Relaxed structures from a DFT study of K on Al's site in AlN (P63mc)

They can include metastable forms, forms that only their symmetry keeps from distorting, and reference structures, such as a clean host or a free molecule. Many lattices were held, and may come from another functional.

A supercell with the defect (35 Al, 1 K and 36 N atoms, charge -2), relaxed in r2SCAN:
72
Lattice="9.3154 0 0 4.6577 8.0673 0 0 0 9.952" pbc="T T T"
Al 4.658 4.482 0.004
K 9.315 1.793 0.216
N 3.086 1.785 1.904
N 6.224 1.785 1.904
N 4.655 4.48 1.904
N 7.773 4.468 1.904
N 10.852 4.468 1.904
N 6.204 7.186 1.904
N 9.313 7.169 1.898
N 12.422 7.186 1.904
Al 4.657 0.898 2.474
Al 3.096 3.58 2.479
Al 6.219 3.58 2.479
Al 4.657 6.285 2.479
Al 7.761 6.274 2.474
Al 10.869 6.274 2.474
Al 1.586 0.877 2.62
Al 7.728 0.877 2.62
N 9.313 1.791 2.602
Al 9.315 3.625 2.62
N 4.66 0.896 4.37
N 3.111 3.59 4.375
N 6.209 3.59 4.375
N 4.66 6.273 4.376
N 7.768 6.278 4.37
N 10.867 6.278 4.37
N 1.644 0.847 4.494
N 7.675 0.847 4.494
N 9.318 3.691 4.493
Al 9.315 1.793 4.791
Al 3.137 1.799 5.004
Al 6.179 1.799 5.004
Al 4.658 4.482 4.982
Al 7.742 4.507 5.004
Al 10.889 4.507 5.004
Al 6.221 7.141 5.004
Al 12.41 7.141 5.004
Al 9.315 7.171 4.982
N 9.313 1.791 6.809
N 3.139 1.817 6.863
N 6.171 1.817 6.863
N 4.655 4.48 6.881
N 7.719 4.498 6.863
N 10.906 4.498 6.863
N 6.203 7.124 6.863
N 12.423 7.124 6.863
N 9.313 7.169 6.889
Al 1.564 0.89 7.417
Al 7.751 0.89 7.417
Al 9.315 3.598 7.417
Al 4.657 0.903 7.506
Al 3.105 3.586 7.48
Al 6.21 3.586 7.48
Al 4.657 6.274 7.48
Al 7.757 6.271 7.506
Al 10.873 6.271 7.506
N 1.833 0.738 9.198
N 7.487 0.738 9.197
N 9.317 3.909 9.198
N 4.66 0.906 9.393
N 3.109 3.589 9.381
N 6.211 3.589 9.381
N 4.66 6.275 9.381
N 7.758 6.273 9.393
N 10.877 6.273 9.393
Al 3.108 1.763 9.927
Al 6.207 1.763 9.927
Al 7.787 4.5 9.927
Al 10.843 4.499 9.927
Al 6.238 7.184 9.927
Al 9.315 7.171 9.94
Al 12.393 7.184 9.927

A supercell with the defect (95 Al, 1 K and 96 N atoms, charge -2), relaxed in r2SCAN:
192
Lattice="12.4205 0 0 6.2102 10.7565 0 0 0 14.928" pbc="T T T"
Al 6.21 1.804 0.019
Al 4.652 4.479 0.006
Al 7.769 4.479 0.006
Al 6.21 7.178 0.006
Al 9.306 7.166 0.019
Al 15.535 7.166 0.019
K 12.42 1.793 0.175
N 3.098 1.788 1.911
N 6.21 1.8 1.921
N 9.321 1.788 1.911
N 4.654 4.48 1.912
N 7.766 4.48 1.912
N 10.874 4.478 1.912
N 13.966 4.478 1.911
N 6.21 7.174 1.912
N 9.309 7.167 1.921
N 12.42 7.168 1.908
N 15.532 7.167 1.921
N 7.763 9.867 1.912
N 10.865 9.861 1.908
N 13.975 9.861 1.908
N 17.077 9.867 1.911
Al 4.656 0.899 2.494
Al 7.764 0.899 2.494
Al 3.093 3.579 2.493
Al 6.21 3.588 2.496
Al 9.328 3.578 2.494
Al 4.66 6.274 2.497
Al 7.761 6.273 2.497
Al 10.866 6.272 2.494
Al 13.975 6.272 2.494
Al 6.21 8.978 2.494
Al 9.312 8.964 2.494
Al 12.42 8.964 2.485
Al 15.529 8.964 2.494
Al 1.589 0.875 2.609
Al 10.831 0.875 2.609
N 12.42 1.792 2.589
Al 12.421 3.628 2.609
N 4.672 0.897 4.397
N 7.75 0.897 4.397
N 3.105 3.586 4.404
N 6.211 3.588 4.396
N 9.316 3.585 4.404
N 4.66 6.274 4.396
N 7.761 6.274 4.396
N 10.861 6.286 4.396
N 13.98 6.286 4.397
N 6.21 8.965 4.404
N 9.322 8.952 4.396
N 12.421 8.964 4.388
N 15.519 8.952 4.397
N 1.645 0.844 4.495
N 10.776 0.844 4.495
N 12.421 3.692 4.495
Al 12.42 1.793 4.754
Al 3.133 1.793 5.018
Al 6.21 1.794 4.982
Al 9.287 1.793 5.018
Al 4.659 4.483 4.982
Al 7.762 4.482 4.982
Al 10.853 4.506 5.018
Al 13.988 4.506 5.018
Al 6.21 7.17 4.982
Al 9.315 7.171 4.982
Al 12.42 7.172 4.978
Al 15.526 7.171 4.982
Al 7.776 9.836 5.018
Al 17.064 9.836 5.018
Al 10.869 9.859 4.978
Al 13.972 9.859 4.978
N 12.42 1.792 6.805
N 3.123 1.801 6.905
N 6.21 1.794 6.88
N 9.296 1.801 6.905
N 4.664 4.485 6.878
N 7.756 4.485 6.878
N 10.851 4.493 6.904
N 13.989 4.493 6.905
N 6.21 7.163 6.878
N 9.313 7.17 6.88
N 12.42 7.174 6.877
N 15.527 7.17 6.88
N 7.765 9.839 6.904
N 17.075 9.839 6.905
N 10.87 9.858 6.877
N 13.97 9.858 6.877
Al 1.534 0.907 7.428
Al 10.886 0.907 7.428
Al 12.421 3.564 7.428
Al 4.663 0.893 7.477
Al 7.757 0.893 7.477
Al 3.115 3.591 7.476
Al 6.21 3.586 7.474
Al 9.305 3.591 7.476
Al 4.658 6.275 7.474
Al 7.763 6.275 7.474
Al 10.868 6.281 7.477
Al 13.973 6.281 7.477
Al 6.21 8.952 7.476
Al 9.321 8.96 7.477
Al 12.42 8.964 7.476
Al 15.52 8.96 7.477
N 1.55 0.899 9.342
N 10.871 0.899 9.341
N 12.421 3.582 9.342
N 4.667 0.89 9.364
N 7.755 0.89 9.364
N 3.117 3.593 9.355
N 6.211 3.586 9.369
N 9.304 3.593 9.355
N 4.658 6.275 9.369
N 7.763 6.275 9.369
N 10.87 6.286 9.364
N 13.972 6.286 9.364
N 6.211 8.951 9.355
N 9.326 8.96 9.364
N 12.421 8.964 9.374
N 15.515 8.96 9.364
Al 3.106 1.795 9.934
Al 9.314 1.795 9.934
Al 10.865 4.482 9.934
Al 13.976 4.482 9.934
Al 7.761 9.858 9.934
Al 17.079 9.858 9.933
Al 6.21 1.791 9.968
Al 12.42 1.793 9.966
Al 4.658 4.482 9.968
Al 7.763 4.482 9.968
Al 6.21 7.171 9.968
Al 9.317 7.172 9.968
Al 12.42 7.17 9.971
Al 15.524 7.172 9.968
Al 10.867 9.86 9.971
Al 13.973 9.86 9.971
N 3.128 1.809 11.806
N 9.292 1.808 11.806
N 10.842 4.493 11.807
N 13.998 4.493 11.806
N 7.76 9.832 11.807
N 17.08 9.832 11.806
N 6.21 1.794 11.856
N 12.42 1.792 11.867
N 4.662 4.484 11.862
N 7.758 4.484 11.862
N 6.21 7.165 11.861
N 9.313 7.17 11.856
N 12.42 7.169 11.866
N 15.526 7.17 11.856
N 10.866 9.86 11.866
N 13.974 9.86 11.866
Al 1.588 0.876 12.43
Al 10.832 0.876 12.429
Al 3.097 3.581 12.436
Al 9.324 3.58 12.436
Al 12.421 3.626 12.43
Al 6.21 8.974 12.436
Al 4.65 0.903 12.459
Al 7.77 0.903 12.459
Al 6.21 3.583 12.453
Al 4.656 6.276 12.453
Al 7.765 6.276 12.453
Al 10.866 6.264 12.459
Al 13.975 6.264 12.459
Al 9.305 8.967 12.459
Al 12.42 8.964 12.462
Al 15.535 8.967 12.459
N 1.881 0.707 14.197
N 10.541 0.708 14.197
N 12.421 3.966 14.197
N 3.106 3.586 14.345
N 9.316 3.585 14.345
N 6.21 8.965 14.345
N 4.717 0.902 14.353
N 7.704 0.902 14.353
N 6.211 3.594 14.354
N 4.666 6.271 14.354
N 7.756 6.271 14.354
N 10.834 6.323 14.353
N 14.007 6.324 14.353
N 9.34 8.91 14.353
N 15.501 8.91 14.353
N 12.42 8.964 14.355
Al 3.141 1.763 14.913
Al 9.279 1.762 14.913
Al 10.876 4.528 14.913
Al 13.965 4.528 14.913
Al 12.42 7.165 14.924
Al 7.807 9.844 14.913
Al 17.034 9.844 14.913
Al 10.863 9.863 14.924
Al 13.977 9.863 14.924

A supercell with the defect (35 Al, 1 K and 36 N atoms, charge -2), relaxed in HSE06 with r2SCAN's correction to the forces for the k-mesh:
72
Lattice="9.3133 0 0 4.6567 8.0656 0 0 0 9.9491" pbc="T T T"
Al 4.657 4.481 0.004
K 9.313 1.793 0.213
N 3.085 1.785 1.903
N 6.223 1.785 1.903
N 4.654 4.479 1.903
N 7.772 4.467 1.903
N 10.85 4.467 1.903
N 6.203 7.184 1.903
N 9.311 7.167 1.898
N 12.419 7.185 1.903
Al 4.656 0.898 2.473
Al 3.095 3.579 2.477
Al 6.217 3.58 2.477
Al 4.656 6.283 2.477
Al 7.759 6.272 2.473
Al 10.867 6.272 2.473
Al 1.585 0.877 2.619
Al 7.727 0.877 2.619
N 9.31 1.79 2.597
Al 9.313 3.624 2.619
N 4.659 0.896 4.369
N 3.11 3.589 4.374
N 6.208 3.589 4.374
N 4.659 6.272 4.374
N 7.766 6.277 4.369
N 10.865 6.277 4.369
N 1.643 0.847 4.493
N 7.675 0.847 4.493
N 9.316 3.689 4.493
Al 9.313 1.793 4.794
Al 3.136 1.799 5.003
Al 6.177 1.799 5.003
Al 4.657 4.481 4.98
Al 7.74 4.506 5.003
Al 10.887 4.506 5.003
Al 6.219 7.139 5.003
Al 12.407 7.139 5.003
Al 9.313 7.17 4.98
N 9.311 1.79 6.808
N 3.138 1.817 6.861
N 6.17 1.817 6.861
N 4.654 4.479 6.879
N 7.717 4.497 6.861
N 10.904 4.497 6.861
N 6.202 7.122 6.861
N 12.42 7.122 6.861
N 9.311 7.167 6.886
Al 1.564 0.889 7.415
Al 7.749 0.889 7.415
Al 9.313 3.598 7.415
Al 4.656 0.902 7.504
Al 3.105 3.585 7.478
Al 6.208 3.585 7.478
Al 4.656 6.272 7.478
Al 7.756 6.27 7.504
Al 10.87 6.27 7.504
N 1.833 0.738 9.195
N 7.485 0.738 9.195
N 9.316 3.908 9.195
N 4.659 0.906 9.391
N 3.108 3.588 9.379
N 6.21 3.588 9.379
N 4.659 6.274 9.379
N 7.757 6.272 9.39
N 10.874 6.271 9.391
Al 3.107 1.762 9.923
Al 6.206 1.762 9.923
Al 7.786 4.499 9.923
Al 10.841 4.499 9.923
Al 6.237 7.182 9.923
Al 9.313 7.17 9.937
Al 12.39 7.182 9.923

A supercell with the defect (35 Al, 1 K and 36 N atoms, charge -2), relaxed in PBEsol with r2SCAN's correction to the forces for the k-mesh:
72
Lattice="9.3391 0 0 4.6695 8.0879 0 0 0 9.9644" pbc="T T T"
Al 4.67 4.494 0.005
K 9.339 1.798 0.212
N 3.094 1.79 1.906
N 6.239 1.79 1.906
N 4.667 4.491 1.908
N 7.792 4.479 1.906
N 10.88 4.479 1.906
N 6.219 7.204 1.906
N 9.336 7.187 1.902
N 12.453 7.204 1.906
Al 4.669 0.9 2.475
Al 3.104 3.59 2.481
Al 6.234 3.589 2.481
Al 4.669 6.3 2.481
Al 7.78 6.289 2.475
Al 10.897 6.289 2.475
Al 1.592 0.878 2.62
Al 7.746 0.878 2.619
N 9.336 1.795 2.602
Al 9.339 3.636 2.62
N 4.672 0.897 4.375
N 3.119 3.599 4.381
N 6.225 3.599 4.381
N 4.672 6.289 4.381
N 7.788 6.295 4.375
N 10.895 6.295 4.375
N 1.648 0.85 4.501
N 7.696 0.85 4.501
N 9.342 3.7 4.501
Al 9.339 1.798 4.797
Al 3.146 1.805 5.01
Al 6.193 1.805 5.01
Al 4.67 4.494 4.989
Al 7.76 4.519 5.01
Al 10.919 4.519 5.01
Al 6.236 7.158 5.01
Al 9.339 7.19 4.987
Al 12.442 7.158 5.01
N 9.336 1.795 6.809
N 3.147 1.822 6.874
N 6.186 1.821 6.874
N 4.667 4.491 6.892
N 7.738 4.509 6.874
N 10.934 4.509 6.874
N 6.219 7.142 6.874
N 12.454 7.141 6.874
N 9.336 7.187 6.899
Al 1.566 0.893 7.42
Al 7.772 0.893 7.42
Al 9.339 3.606 7.42
Al 4.669 0.904 7.518
Al 3.114 3.595 7.491
Al 6.225 3.595 7.491
Al 4.669 6.289 7.491
Al 7.777 6.287 7.517
Al 10.9 6.287 7.518
N 1.832 0.744 9.209
N 7.512 0.743 9.209
N 9.342 3.914 9.209
N 4.672 0.909 9.409
N 3.118 3.598 9.396
N 6.226 3.598 9.396
N 4.672 6.291 9.396
N 7.778 6.289 9.408
N 10.905 6.289 9.409
Al 3.114 1.77 9.94
Al 6.225 1.769 9.94
Al 7.806 4.509 9.94
Al 10.872 4.509 9.939
Al 6.251 7.203 9.94
Al 12.427 7.203 9.94
Al 9.339 7.189 9.952
